Relaxed structures: Pt

Films of Pt with (001) faces were cut to different thicknesses. Each has the bulk's composition, and bare surfaces. The in-plane lattice was held at the bulk's, and all atoms relaxed.

The (001) surface of Pt (Fm-3m), 3.9 Å film, relaxed in PBEsol (VASP):
2
Lattice="2.7695 0 0 0 2.7695 0 0 0 14.9593" pbc="T T F"
Pt 1.385 1.385 6.548
Pt 0 0 8.411

The (001) surface of Pt (Fm-3m), 7.8 Å film, relaxed in PBEsol (VASP):
4
Lattice="2.7695 0 0 0 2.7695 0 0 0 18.878" pbc="T T F"
Pt 1.385 1.385 6.574
Pt 0 0 8.473
Pt 1.385 1.385 10.405
Pt 0 0 12.304

The (001) surface of Pt (Fm-3m), 11.8 Å film, relaxed in PBEsol (VASP):
6
Lattice="2.7695 0 0 0 2.7695 0 0 0 22.7966" pbc="T T F"
Pt 1.385 1.385 6.567
Pt 0 0 8.471
Pt 1.385 1.385 10.419
Pt 0 0 12.377
Pt 1.385 1.385 14.325
Pt 0 0 16.229

The (001) surface of Pt (Fm-3m), 15.7 Å film, relaxed in PBEsol (VASP):
8
Lattice="2.7695 0 0 0 2.7695 0 0 0 26.7152" pbc="T T F"
Pt 1.385 1.385 6.564
Pt 0 0 8.466
Pt 1.385 1.385 10.414
Pt 0 0 12.375
Pt 1.385 1.385 14.34
Pt 0 0 16.302
Pt 1.385 1.385 18.25
Pt 0 0 20.152
